Relaxed structures: GaAl3O6

Shear strain was applied to GaAl3O6 between [1-100] and [11-20]. The strain is the decrease of the right angle between them, in hundredths of a radian. Only the atoms relaxed in the strained cells.

GaAl3O6 (R3), +2.25% shear strain between [1-100] and [11-20], relaxed in PBE:
10
Lattice="-1.3787 2.4197 -4.4146 2.8123 0.0316 -4.4146 -1.4335 -2.4513 -4.4146" pbc="T T T"
Al -0.002 0.009 -11.304
Al -0.004 -0.008 -8.582
O -1.438 -0.933 -7.77
O 1.498 -0.755 -7.762
O -0.066 1.69 -7.759
O 0.156 -1.644 -5.518
O -1.51 0.652 -5.518
O 1.356 0.991 -5.512
Al 0.002 0.008 -4.621
Ga 0.008 -0.01 -1.873

GaAl3O6 (R3), +4.5% shear strain between [1-100] and [11-20], relaxed in PBE:
10
Lattice="-1.3513 2.4039 -4.4146 2.8123 0.0633 -4.4146 -1.4609 -2.4671 -4.4146" pbc="T T T"
Al -0.004 0.017 -11.304
Al -0.008 -0.015 -8.583
O -1.452 -0.947 -7.776
O 1.489 -0.736 -7.76
O -0.049 1.687 -7.755
O 0.137 -1.639 -5.52
O -1.504 0.632 -5.52
O 1.372 1.005 -5.509
Al 0.004 0.015 -4.621
Ga 0.016 -0.02 -1.873

GaAl3O6 (R3), +6.75% shear strain between [1-100] and [11-20], relaxed in PBE:
10
Lattice="-1.3239 2.388 -4.4146 2.8123 0.0949 -4.4146 -1.4883 -2.483 -4.4146" pbc="T T T"
Al -0.005 0.027 -11.303
Al -0.013 -0.022 -8.583
O -1.467 -0.962 -7.783
O 1.48 -0.718 -7.757
O -0.031 1.683 -7.752
O 0.117 -1.633 -5.522
O -1.497 0.613 -5.522
O 1.387 1.02 -5.505
Al 0.006 0.022 -4.62
Ga 0.024 -0.03 -1.873
